Relaxed structures: Cd2P2O7

One point defect at a time was put into Cd2P2O7: O vacancy (site 1 of 7); O vacancy (site 5 of 7); Li interstitial. The perfect cell has 44 atoms. Its lattice was held, and the atoms relaxed.

Cd2P2O7 (P-1), relaxed in r2SCAN:
{"group": "P-1", "cell": {"a": 6.623, "b": 6.653, "c": 6.799, "alpha": 84.25, "beta": 64.84, "gamma": 82.2}, "sites": [["Cd", "2i", 0.1182, 0.1615, 0.251], ["Cd", "2i", 0.2746, 0.3606, 0.6613], ["O", "2i", 0.0711, 0.8354, 0.3643], ["O", "2i", 0.1009, 0.5058, 0.2156], ["O", "2i", 0.2109, 0.7431, 0.7653], ["O", "2i", 0.2577, 0.0798, 0.8855], ["O", "2i", 0.3926, 0.568, 0.3491], ["O", "2i", 0.4005, 0.1377, 0.3676], ["O", "2i", 0.4035, 0.7477, 0.0137], ["P", "2i", 0.2369, 0.6597, 0.245], ["P", "2i", 0.3616, 0.8649, 0.8096]]}

Cd2P2O7 (P-1), relaxed in PBEsol:
{"group": "P-1", "cell": {"a": 6.597, "b": 6.686, "c": 6.839, "alpha": 83.4, "beta": 64.98, "gamma": 81.7}, "sites": [["Cd", "2i", 0.1175, 0.1637, 0.2506], ["Cd", "2i", 0.2801, 0.3504, 0.6521], ["O", "2i", 0.0697, 0.8394, 0.3652], ["O", "2i", 0.092, 0.508, 0.2272], ["O", "2i", 0.2089, 0.7467, 0.7666], ["O", "2i", 0.2583, 0.0815, 0.888], ["O", "2i", 0.3931, 0.5672, 0.3532], ["O", "2i", 0.3999, 0.1371, 0.3634], ["O", "2i", 0.4025, 0.7443, 0.0167], ["P", "2i", 0.2334, 0.6606, 0.2503], ["P", "2i", 0.3597, 0.8655, 0.8137]]}

Cd2P2O7 (P-1), relaxed in r2SCAN+D3(BJ)-ATM:
{"group": "P-1", "cell": {"a": 6.614, "b": 6.614, "c": 6.745, "alpha": 64.87, "beta": 84.76, "gamma": 82.47}, "sites": [["Cd", "2i", 0.1599, 0.1189, 0.2515], ["Cd", "2i", 0.3666, 0.2713, 0.6671], ["O", "2i", 0.0812, 0.2569, 0.8845], ["O", "2i", 0.1359, 0.399, 0.3722], ["O", "2i", 0.1669, 0.9297, 0.6361], ["O", "2i", 0.2498, 0.5941, 0.9888], ["O", "2i", 0.258, 0.7879, 0.2375], ["O", "2i", 0.4338, 0.6071, 0.6531], ["O", "2i", 0.4963, 0.8942, 0.7944], ["P", "2i", 0.1338, 0.6368, 0.1939], ["P", "2i", 0.3415, 0.7611, 0.7587]]}

A neutral O vacancy (site 1 of 7) in Cd2P2O7 (P-1), 44-atom cell, relaxed in r2SCAN:
43
Lattice="-3.7335 0.2764 6.1476 5.7309 -6.5823 -0.01 7.5148 6.6034 0.0114" pbc="T T T"
O 2.442 -1.707 0.08
O 5.128 -0.507 0.67
O 11.833 -0.44 0.745
P 4.898 0.934 1.15
P 11.536 0.999 1.184
O 5.256 -4.768 1.422
O 6.165 1.691 1.442
O 8.351 3.334 1.375
O 7.48 -2.924 1.517
P 1.927 -2.208 1.507
P 8.638 -1.873 1.555
Cd 8.241 0.876 1.601
Cd 1.668 1.219 1.559
Cd 5.387 -2.309 2.041
O 3.193 -2.745 2.148
Cd 6.386 4.326 2.118
O 1.33 -0.99 2.208
O 3.833 1.042 2.239
O 4.144 4.009 2.178
O 10.481 1.061 2.277
O 5.708 -0.748 3.804
O -0.959 -0.729 3.916
O 8.08 1.177 3.919
O 1.518 1.26 3.899
O 5.397 -3.569 3.991
Cd 4.047 2.583 4.026
O 6.282 3.003 3.993
Cd 3.175 -4.027 4.058
O 3.4 -1.481 4.644
Cd 1.249 -0.879 4.565
P 7.528 2.416 4.622
P 0.919 2.453 4.632
O 1.152 -3.172 4.748
O 4.229 5.18 4.721
Cd 7.802 -0.882 4.755
O 2.051 3.474 4.807
P 4.654 -0.684 4.917
P -2.023 -0.655 5.003
O 4.385 0.754 5.391
O -2.26 0.787 5.489
O 5.427 -1.431 6.132
O 0.422 1.957 6.061
O 7.038 1.955 6.069

A neutral O vacancy (site 1 of 7) in Cd2P2O7 (P-1), 44-atom cell, relaxed in PBEsol:
43
Lattice="-3.7124 0.2981 6.1857 5.6751 -6.5783 -0.0476 7.5184 6.6662 0.0598" pbc="T T T"
O 2.393 -1.7 0.095
O 5.076 -0.521 0.647
O 11.779 -0.357 0.762
P 4.894 0.934 1.139
P 11.486 1.097 1.195
O 5.209 -4.733 1.403
O 7.435 -2.867 1.544
P 1.88 -2.183 1.539
O 6.178 1.652 1.472
O 8.287 3.432 1.487
P 8.608 -1.825 1.555
Cd 1.655 1.246 1.58
Cd 8.207 0.845 1.665
Cd 5.352 -2.253 2.072
O 3.166 -2.722 2.165
O 1.307 -0.938 2.239
O 3.81 1.06 2.223
O 4.173 4.059 2.238
O 10.423 1.151 2.297
Cd 6.393 4.498 2.254
O 5.704 -0.717 3.825
O 1.558 1.283 3.922
Cd 3.149 -4.026 4.028
O 5.365 -3.531 3.976
O -0.931 -0.673 3.978
O 8.034 1.216 3.971
Cd 4.049 2.55 3.994
O 6.248 3.083 4.022
Cd 1.257 -0.854 4.591
P 0.962 2.493 4.648
P 7.506 2.487 4.647
O 1.141 -3.164 4.693
O 3.385 -1.45 4.668
Cd 7.758 -0.833 4.84
O 2.106 3.518 4.795
O 4.229 5.328 4.761
P 4.644 -0.649 4.947
P -2.023 -0.597 5.056
O 4.389 0.797 5.426
O -2.232 0.858 5.55
O 0.466 2.017 6.091
O 7.01 2.077 6.118
O 5.428 -1.408 6.161

A neutral O vacancy (site 1 of 7) in Cd2P2O7 (P-1), 44-atom cell, relaxed in r2SCAN+D3(BJ)-ATM:
43
Lattice="-3.7395 0.2608 6.1071 5.7405 -6.5628 0.0062 7.488 6.5496 -0.0267" pbc="T T T"
O 2.466 -1.696 0.063
O 5.135 -0.517 0.666
O 11.818 -0.493 0.718
P 4.883 0.917 1.151
P 11.516 0.94 1.167
O 8.338 3.273 1.283
O 5.262 -4.771 1.434
O 6.147 1.69 1.425
O 7.468 -2.95 1.479
P 1.937 -2.215 1.478
P 8.624 -1.897 1.537
Cd 1.668 1.201 1.54
Cd 8.227 0.853 1.564
Cd 5.382 -2.34 2.002
Cd 6.357 4.224 2.025
O 3.194 -2.76 2.126
O 4.116 3.956 2.135
O 1.33 -1.007 2.184
O 3.827 1.014 2.245
O 10.463 1.001 2.26
O 5.694 -0.76 3.755
O -0.967 -0.736 3.856
O 1.504 1.244 3.87
O 8.076 1.154 3.865
O 5.391 -3.568 3.976
Cd 4.03 2.584 4.024
O 6.268 2.966 3.952
Cd 3.171 -4.005 4.061
Cd 1.235 -0.888 4.527
O 3.387 -1.502 4.597
P 0.895 2.428 4.607
P 7.506 2.375 4.585
Cd 7.792 -0.904 4.677
O 4.205 5.102 4.654
O 1.153 -3.161 4.778
O 2.024 3.445 4.807
P -2.02 -0.667 4.95
P 4.64 -0.704 4.867
O 4.362 0.731 5.346
O -2.273 0.769 5.439
O 0.386 1.915 6.026
O 7.005 1.883 6.015
O 5.414 -1.448 6.081

A neutral O vacancy (site 5 of 7) in Cd2P2O7 (P-1), 44-atom cell, relaxed in r2SCAN:
43
Lattice="-3.7335 0.2764 6.1476 5.7309 -6.5823 -0.01 7.5148 6.6034 0.0114" pbc="T T T"
O 2.492 -1.688 0.037
O 9.119 -1.649 0.125
O 11.77 -0.533 0.708
O 5.154 -0.37 0.737
P 11.511 0.92 1.164
P 4.882 1.069 1.173
O 5.238 -4.886 1.412
O 7.483 -3.209 1.364
O 6.12 1.912 1.406
O 8.41 3.404 1.366
P 2.023 -2.17 1.491
Cd 1.641 1.149 1.526
P 8.698 -2.241 1.62
Cd 8.253 1.104 1.555
O 3.292 -2.728 2.107
Cd 5.555 -2.171 2.092
Cd 6.339 4.265 2.061
O 1.456 -0.96 2.218
O 7.977 -1.016 2.278
O 10.45 1.008 2.251
O 3.852 1.188 2.289
O -0.942 -0.783 3.839
O 5.639 -0.686 3.926
O 1.466 1.246 3.932
O 8.119 1.265 3.884
Cd 3.167 -4.012 4.025
O 5.392 -3.531 3.958
O 6.262 3.016 4.001
Cd 4.036 2.595 4.117
Cd 1.243 -0.863 4.605
Cd 7.839 -0.845 4.602
P 7.525 2.447 4.634
P 0.892 2.467 4.624
O 4.277 5.071 4.65
O 1.125 -3.125 4.796
O 3.365 -1.493 4.757
O 2.036 3.475 4.795
P -2.004 -0.704 4.93
P 4.601 -0.671 5.047
O -2.29 0.731 5.389
O 4.288 0.775 5.494
O 7.02 1.905 6.047
O 0.365 2.027 6.07

A neutral O vacancy (site 5 of 7) in Cd2P2O7 (P-1), 44-atom cell, relaxed in PBEsol:
43
Lattice="-3.7124 0.2981 6.1857 5.6751 -6.5783 -0.0476 7.5184 6.6662 0.0598" pbc="T T T"
O 2.495 -1.713 0.036
O 9.052 -1.606 0.169
O 11.697 -0.522 0.701
O 5.13 -0.315 0.74
P 11.466 0.945 1.163
P 4.867 1.135 1.175
O 5.195 -4.945 1.408
O 7.374 -3.158 1.408
O 6.107 1.984 1.427
P 2.021 -2.157 1.509
Cd 1.643 1.189 1.547
O 8.405 3.472 1.461
Cd 8.204 1.156 1.577
P 8.607 -2.203 1.664
O 3.302 -2.715 2.126
Cd 6.387 4.351 2.139
Cd 5.522 -2.025 2.176
O 1.46 -0.923 2.217
O 10.383 1.043 2.243
O 7.891 -0.956 2.314
O 3.829 1.248 2.301
Cd 3.144 -4.085 3.945
O 5.329 -3.472 3.946
O -0.918 -0.781 3.866
O 8.119 1.304 3.91
O 5.637 -0.603 4.005
O 1.444 1.259 3.966
O 6.264 3.087 4.027
Cd 4.047 2.649 4.102
Cd 1.239 -0.846 4.627
Cd 7.816 -0.796 4.64
P 0.897 2.51 4.641
O 1.153 -3.129 4.745
P 7.538 2.507 4.656
O 4.292 5.139 4.725
O 3.338 -1.392 4.79
O 2.062 3.513 4.778
P -1.986 -0.7 4.967
P 4.576 -0.582 5.12
O -2.258 0.748 5.426
O 4.288 0.882 5.56
O 7.024 1.981 6.079
O 0.368 2.121 6.112

A neutral O vacancy (site 5 of 7) in Cd2P2O7 (P-1), 44-atom cell, relaxed in r2SCAN+D3(BJ)-ATM:
43
Lattice="-3.7395 0.2608 6.1071 5.7405 -6.5628 0.0062 7.488 6.5496 -0.0267" pbc="T T T"
O 2.491 -1.672 0.029
O 9.138 -1.66 0.09
O 11.776 -0.55 0.689
O 5.144 -0.414 0.728
P 11.495 0.895 1.151
P 4.869 1.022 1.171
O 7.511 -3.23 1.317
O 8.37 3.353 1.283
O 5.245 -4.838 1.417
O 6.108 1.864 1.392
P 2.012 -2.176 1.47
Cd 1.636 1.121 1.507
Cd 8.249 1.071 1.526
P 8.72 -2.26 1.58
Cd 5.547 -2.251 2.028
Cd 6.275 4.196 1.991
O 3.274 -2.743 2.087
O 1.443 -0.975 2.208
O 7.995 -1.045 2.244
O 10.443 0.971 2.244
O 3.842 1.145 2.287
O -0.95 -0.776 3.793
O 5.622 -0.718 3.849
O 8.099 1.239 3.842
O 5.395 -3.539 3.946
O 1.473 1.234 3.896
Cd 3.162 -3.972 4.048
O 6.234 2.98 3.959
Cd 4.012 2.572 4.104
Cd 1.232 -0.869 4.57
Cd 7.816 -0.868 4.551
P 0.879 2.439 4.602
P 7.491 2.41 4.596
O 4.245 5.013 4.566
O 3.358 -1.535 4.711
O 1.114 -3.109 4.822
O 2.015 3.448 4.804
P -2.011 -0.705 4.882
P 4.596 -0.705 4.977
O -2.31 0.724 5.35
O 4.272 0.733 5.432
O 6.979 1.852 5.999
O 0.34 1.965 6.031

A neutral Li interstitial in Cd2P2O7 (P-1), 44-atom cell, relaxed in r2SCAN:
45
Lattice="-3.7335 0.2764 6.1476 5.7309 -6.5823 -0.01 7.5148 6.6034 0.0114" pbc="T T T"
O 9.115 -1.732 0.05
O 2.524 -1.603 0.112
O 5.217 -0.468 0.717
O 11.76 -0.485 0.804
P 4.904 0.951 1.203
P 11.516 0.974 1.225
O 8.441 3.361 1.191
O 7.489 -3.195 1.363
O 5.232 -4.816 1.487
P 2 -2.202 1.503
P 8.622 -2.198 1.492
Cd 8.242 1.165 1.522
O 6.129 1.777 1.523
Cd 1.633 1.107 1.661
Cd 6.482 4.157 2.025
O 3.239 -2.775 2.146
Cd 5.448 -2.309 2.057
O 4.17 3.893 2.176
O 1.341 -1.066 2.272
O 8.163 -0.954 2.258
O 3.835 0.999 2.285
O 10.449 1.022 2.328
Li 10.061 -0.745 2.895
O 5.647 -0.742 3.867
O -0.969 -0.621 3.918
O 5.458 -3.547 4.017
O 1.551 1.247 3.977
O 8.073 1.246 3.951
Cd 4.078 2.499 4.096
O 6.283 3.078 4.077
Cd 3.206 -3.911 4.189
Cd 1.207 -0.88 4.644
O 3.362 -1.528 4.704
P 0.963 2.462 4.684
P 7.525 2.455 4.694
O 4.269 5.348 4.724
Cd 7.745 -0.855 4.754
O 1.141 -3.138 4.89
O 2.101 3.478 4.867
P 4.598 -0.706 4.967
P -1.957 -0.537 5.069
O 4.322 0.709 5.481
O -2.199 0.885 5.58
O 7.007 1.941 6.126
O 0.437 1.979 6.112

A neutral Li interstitial in Cd2P2O7 (P-1), 44-atom cell, relaxed in PBEsol:
45
Lattice="-3.7124 0.2981 6.1857 5.6751 -6.5783 -0.0476 7.5184 6.6662 0.0598" pbc="T T T"
O 9.077 -1.722 0.062
O 2.509 -1.618 0.116
O 5.203 -0.435 0.701
O 11.696 -0.442 0.82
P 4.901 0.997 1.191
P 11.477 1.034 1.24
O 8.405 3.446 1.313
O 7.419 -3.143 1.414
O 5.198 -4.822 1.456
P 1.985 -2.176 1.532
P 8.568 -2.146 1.523
Cd 8.223 1.236 1.526
O 6.124 1.83 1.537
Cd 1.635 1.143 1.665
Cd 5.422 -2.207 2.101
Cd 6.477 4.259 2.137
O 3.241 -2.759 2.162
O 1.347 -1.012 2.291
O 8.116 -0.877 2.265
O 3.818 1.036 2.276
O 4.178 3.939 2.255
O 10.404 1.098 2.353
Li 9.979 -0.657 2.938
O 5.634 -0.693 3.911
O 5.414 -3.5 3.99
O -0.946 -0.618 3.951
O 1.57 1.268 3.998
O 8.038 1.279 3.992
Cd 4.071 2.474 4.08
O 6.243 3.135 4.117
Cd 3.181 -3.907 4.162
O 3.338 -1.496 4.739
Cd 1.207 -0.855 4.672
P 0.989 2.506 4.692
P 7.505 2.511 4.723
O 1.127 -3.134 4.826
Cd 7.713 -0.804 4.818
O 2.142 3.525 4.845
O 4.273 5.451 4.804
P 4.576 -0.666 5.019
P -1.943 -0.512 5.108
O 4.306 0.761 5.534
O -2.152 0.926 5.62
O 0.457 2.056 6.137
O 6.985 2.032 6.177

A neutral Li interstitial in Cd2P2O7 (P-1), 44-atom cell, relaxed in r2SCAN+D3(BJ)-ATM:
45
Lattice="-3.7395 0.2608 6.1071 5.7405 -6.5628 0.0062 7.488 6.5496 -0.0267" pbc="T T T"
O 9.114 -1.727 0.025
O 2.541 -1.574 0.111
O 5.203 -0.502 0.716
O 11.742 -0.524 0.779
O 8.423 3.296 1.069
P 4.884 0.912 1.209
P 11.493 0.93 1.204
O 7.483 -3.221 1.293
O 5.235 -4.807 1.502
P 1.995 -2.216 1.473
P 8.613 -2.226 1.451
Cd 8.226 1.121 1.503
O 6.114 1.736 1.515
Cd 1.627 1.079 1.658
Cd 6.463 4.085 1.938
Cd 5.441 -2.358 2.016
O 3.225 -2.792 2.129
O 4.149 3.839 2.118
O 8.147 -0.997 2.236
O 1.308 -1.102 2.253
O 3.82 0.963 2.292
O 10.426 0.974 2.305
Li 10.073 -0.803 2.84
O 5.638 -0.755 3.804
O -0.977 -0.605 3.877
O 8.072 1.227 3.901
O 5.456 -3.55 4.009
O 1.545 1.231 3.95
O 6.281 3.058 4.029
Cd 4.069 2.518 4.093
Cd 3.203 -3.896 4.192
O 3.352 -1.534 4.646
Cd 1.193 -0.891 4.609
Cd 7.733 -0.877 4.686
P 0.944 2.433 4.667
P 7.51 2.423 4.655
O 4.247 5.27 4.653
O 1.15 -3.125 4.933
P 4.59 -0.716 4.903
O 2.076 3.45 4.881
P -1.962 -0.539 5.029
O 4.313 0.695 5.422
O -2.231 0.875 5.544
O 0.406 1.923 6.078
O 6.976 1.879 6.067
